Relaxed structures: Nb2MoSe2Te4

In Nb2MoSe2Te4, one Se atom in 8 (site 1 of 2) was replaced by P, S or Cl. All runs used one cell of 36 atoms, in which the atoms and the lattice relaxed.

P substituting for Se (site 1 of 2) in Nb2MoSe2Te4 (P3m1), 1 in 8, relaxed in r2SCAN+rVV10:
{"group": "P3m1", "cell": {"a": 7.089, "c": 21.116}, "sites": [["Mo", "1b", "1/3", "2/3", 0.3544], ["Mo", "3d", 0.329, 0.1645, 0.3535], ["Nb", "1a", 0, 0, 0.6678], ["Nb", "1b", "1/3", "2/3", 0.0057], ["Nb", "3d", 0.3473, 0.1737, 0.0052], ["Nb", "3d", 0.5074, 0.0147, 0.6671], ["P", "1a", 0, 0, 0.4198], ["Se", "1a", 0, 0, 0.2769], ["Se", "3d", 0.0027, 0.5013, 0.2792], ["Se", "3d", 0.5004, 0.0008, 0.4283], ["Te", "1a", 0, 0, 0.0909], ["Te", "1a", 0, 0, 0.9201], ["Te", "1b", "1/3", "2/3", 0.582], ["Te", "1b", "1/3", "2/3", 0.7522], ["Te", "3d", 0.0007, 0.5003, 0.0959], ["Te", "3d", 0.0015, 0.5008, 0.9154], ["Te", "3d", 0.3304, 0.1652, 0.577], ["Te", "3d", 0.3328, 0.1664, 0.7575]]}

P substituting for Se (site 1 of 2) in Nb2MoSe2Te4 (P3m1), 1 in 8, relaxed in rVV10:
{"group": "P3m1", "cell": {"a": 7.178, "c": 21.149}, "sites": [["Mo", "1b", "1/3", "2/3", 0.3523], ["Mo", "3d", 0.3284, 0.1642, 0.3515], ["Nb", "1a", 0, 0, 0.6678], ["Nb", "1b", "1/3", "2/3", 0.0077], ["Nb", "3d", 0.3361, 0.168, 0.0075], ["Nb", "3d", 0.5056, 0.0112, 0.667], ["P", "1a", 0, 0, 0.4187], ["Se", "1a", 0, 0, 0.2736], ["Se", "3d", 0.0025, 0.5012, 0.276], ["Se", "3d", 0.5004, 0.0009, 0.4276], ["Te", "1a", 0, 0, 0.0972], ["Te", "1a", 0, 0, 0.9178], ["Te", "1b", "1/3", "2/3", 0.5796], ["Te", "1b", "1/3", "2/3", 0.7546], ["Te", "3d", 0, 0.5, 0.0984], ["Te", "3d", 0.0005, 0.5003, 0.9169], ["Te", "3d", 0.3306, 0.1653, 0.5758], ["Te", "3d", 0.3331, 0.1665, 0.7586]]}

S substituting for Se (site 1 of 2) in Nb2MoSe2Te4 (P3m1), 1 in 8, relaxed in r2SCAN+rVV10:
{"group": "P3m1", "cell": {"a": 7.063, "c": 21.307}, "sites": [["Mo", "1b", "1/3", "2/3", 0.3534], ["Mo", "3d", 0.3277, 0.1638, 0.3534], ["Nb", "1a", 0, 0, 0.6688], ["Nb", "1b", "1/3", "2/3", 0.0041], ["Nb", "3d", 0.001, 0.5005, 0.6687], ["Nb", "3d", 0.347, 0.1735, 0.0038], ["S", "1a", 0, 0, 0.421], ["Se", "1a", 0, 0, 0.2768], ["Se", "3d", 0.0002, 0.5001, 0.4279], ["Se", "3d", 0.5003, 0.0007, 0.2793], ["Te", "1a", 0, 0, 0.0892], ["Te", "1a", 0, 0, 0.9192], ["Te", "1b", "1/3", "2/3", 0.5799], ["Te", "1b", "1/3", "2/3", 0.7573], ["Te", "3d", 0.0007, 0.5004, 0.094], ["Te", "3d", 0.0012, 0.5006, 0.9147], ["Te", "3d", 0.3331, 0.1666, 0.5802], ["Te", "3d", 0.3335, 0.1668, 0.7571]]}

S substituting for Se (site 1 of 2) in Nb2MoSe2Te4 (P3m1), 1 in 8, relaxed in rVV10:
{"group": "P3m1", "cell": {"a": 7.153, "c": 21.329}, "sites": [["Mo", "1b", "1/3", "2/3", 0.3518], ["Mo", "3d", 0.3273, 0.1637, 0.352], ["Nb", "1a", 0, 0, 0.6683], ["Nb", "1b", "1/3", "2/3", 0.0061], ["Nb", "3d", 0.338, 0.169, 0.0059], ["Nb", "3d", 0.5042, 0.0084, 0.6682], ["S", "1a", 0, 0, 0.4204], ["Se", "1a", 0, 0, 0.274], ["Se", "3d", 0.0004, 0.5002, 0.4278], ["Se", "3d", 0.5004, 0.0009, 0.2765], ["Te", "1a", 0, 0, 0.0951], ["Te", "1a", 0, 0, 0.9174], ["Te", "1b", "1/3", "2/3", 0.5803], ["Te", "1b", "1/3", "2/3", 0.7559], ["Te", "3d", 0.0002, 0.5001, 0.0968], ["Te", "3d", 0.0005, 0.5003, 0.9158], ["Te", "3d", 0.3325, 0.1662, 0.5774], ["Te", "3d", 0.3329, 0.1664, 0.7588]]}

Cl substituting for Se (site 1 of 2) in Nb2MoSe2Te4 (P3m1), 1 in 8, relaxed in r2SCAN+rVV10:
{"group": "P3m1", "cell": {"a": 7.092, "c": 21.259}, "sites": [["Cl", "1a", 0, 0, 0.4247], ["Mo", "1b", "1/3", "2/3", 0.3515], ["Mo", "3d", 0.3367, 0.1684, 0.3532], ["Nb", "1a", 0, 0, 0.6691], ["Nb", "1b", "1/3", "2/3", 0.0039], ["Nb", "3d", 0.3311, 0.1656, 0.0039], ["Nb", "3d", 0.5066, 0.0132, 0.669], ["Se", "1a", 0, 0, 0.28], ["Se", "3d", 0.0015, 0.5007, 0.4266], ["Se", "3d", 0.5021, 0.0043, 0.2784], ["Te", "1a", 0, 0, 0.0934], ["Te", "1a", 0, 0, 0.9153], ["Te", "1b", "1/3", "2/3", 0.5836], ["Te", "1b", "1/3", "2/3", 0.7537], ["Te", "3d", 0.3324, 0.1662, 0.7581], ["Te", "3d", 0.3325, 0.1663, 0.5794], ["Te", "3d", 0.5, 0.0001, 0.0926], ["Te", "3d", 0.5001, 0.0002, 0.916]]}

Cl substituting for Se (site 1 of 2) in Nb2MoSe2Te4 (P3m1), 1 in 8, relaxed in rVV10:
{"group": "P3m1", "cell": {"a": 7.184, "c": 21.259}, "sites": [["Cl", "1a", 0, 0, 0.4245], ["Mo", "1b", "1/3", "2/3", 0.3499], ["Mo", "3d", 0.3364, 0.1682, 0.3517], ["Nb", "1a", 0, 0, 0.6684], ["Nb", "1b", "1/3", "2/3", 0.0061], ["Nb", "3d", 0.3336, 0.1668, 0.0061], ["Nb", "3d", 0.504, 0.008, 0.6683], ["Se", "1a", 0, 0, 0.2768], ["Se", "3d", 0.0013, 0.5007, 0.4267], ["Se", "3d", 0.5022, 0.0044, 0.2754], ["Te", "1a", 0, 0, 0.0966], ["Te", "1a", 0, 0, 0.9166], ["Te", "1b", "1/3", "2/3", 0.5801], ["Te", "1b", "1/3", "2/3", 0.756], ["Te", "3d", 0.0002, 0.5001, 0.0965], ["Te", "3d", 0.3328, 0.1664, 0.5775], ["Te", "3d", 0.3328, 0.1664, 0.7587], ["Te", "3d", 0.5, 0, 0.9164]]}
